Relaxed structures: MgZn4SSe4

Films of MgZn4SSe4 with (11-20) faces were cut to different thicknesses. Each has the bulk's composition, and bare surfaces. Indices refer to the conventional cell of the ordered crystal (R3m). The in-plane lattice was held at the bulk's, and all atoms relaxed.

The (11-20) surface of MgZn4SSe4 (R3m), 4.0 Å film, relaxed in PBE (Quantum ESPRESSO):
20
Lattice="16.7341 0.0008 0 -0.9764 6.9315 0 0 0 15.0232" pbc="T T F"
Se 4.022 1.98 6.118
Se 11.015 0.231 6.369
Se 6.964 4.664 6.377
Se 0.426 5.095 6.422
S 14.039 2.672 6.604
Zn 6.136 2.513 7.117
Zn 13.208 0.638 7.245
Zn 9.169 5.078 7.236
Zn 16.162 3.022 7.292
Mg 3.052 0.104 7.535
Mg 2.564 3.57 7.488
Zn 15.674 6.487 7.732
Zn 9.657 1.612 7.787
Zn 12.72 4.104 7.779
Zn 5.648 5.979 7.906
S 13.551 6.138 8.419
Se 7.452 1.198 8.646
Se 0.914 1.63 8.601
Se 10.527 3.697 8.654
Se 3.534 5.446 8.905

The (11-20) surface of MgZn4SSe4 (R3m), 6.1 Å film, relaxed in PBE (Quantum ESPRESSO):
30
Lattice="16.7341 0.0008 0 -0.9764 6.9315 0 0 0 17.0465" pbc="T T F"
Se 4.028 1.776 6.233
Se 6.958 4.541 6.344
Se -0.145 5.806 6.339
Se 10.919 0.363 6.358
S 13.786 3.017 6.532
Mg 2.305 6.349 6.725
Zn 6.283 2.285 6.889
Zn 15.959 3.569 6.936
Zn 9.241 5.059 6.913
Zn 13.192 0.852 7.005
Se 7.543 0.962 8.523
Zn 10.046 1.247 8.523
Se 0.533 2.232 8.523
Mg 3.127 2.616 8.523
Se 10.492 3.717 8.523
Zn 12.975 4.031 8.523
Se 3.626 5.134 8.523
Zn 6.126 5.414 8.523
S 13.379 6.43 8.523
Zn 15.775 6.699 8.523
Zn 13.192 0.852 10.041
Zn 15.959 3.569 10.11
Zn 9.241 5.059 10.133
Zn 6.283 2.285 10.158
Mg 2.305 6.349 10.321
S 13.786 3.017 10.515
Se 10.919 0.363 10.688
Se 6.958 4.541 10.702
Se -0.145 5.806 10.708
Se 4.028 1.776 10.814

The (11-20) surface of MgZn4SSe4 (R3m), 8.1 Å film, relaxed in PBE (Quantum ESPRESSO):
40
Lattice="16.7341 0.0008 0 -0.9764 6.9315 0 0 0 19.0697" pbc="T T F"
Se 4.037 1.774 6.129
Se 10.934 0.356 6.322
Se 6.979 4.539 6.309
Se -0.162 5.788 6.287
S 13.771 3.019 6.576
Mg 2.249 6.411 6.81
Zn 6.244 2.317 6.933
Zn 15.927 3.597 7.044
Zn 9.222 5.097 7.011
Zn 13.147 0.878 7.137
Mg 3.057 2.682 8.314
Zn 9.964 1.325 8.356
Zn 6.069 5.486 8.38
Zn 15.705 6.763 8.367
Zn 12.925 4.09 8.463
Se 7.497 1.007 8.557
Se 0.492 2.263 8.595
Se 10.455 3.76 8.609
Se 3.594 5.17 8.558
S 13.351 6.465 8.603
Se 10.943 0.294 10.461
Se 4.082 1.705 10.512
S 13.839 2.999 10.467
Se 7.009 4.473 10.513
Se 0.004 5.729 10.474
Zn 13.413 0.625 10.607
Zn 6.557 2.02 10.69
Zn 16.193 3.297 10.703
Zn 9.475 4.791 10.713
Mg 2.569 6.148 10.756
Zn 12.659 4.344 11.933
Zn 16.415 0.131 12.026
Zn 9.71 1.631 12.058
Zn 5.756 5.783 12.136
Mg 2.738 2.945 12.259
S 13.282 6.485 12.493
Se 10.446 3.822 12.748
Se 7.467 1.073 12.76
Se 0.326 2.323 12.783
Se 3.549 5.24 12.941
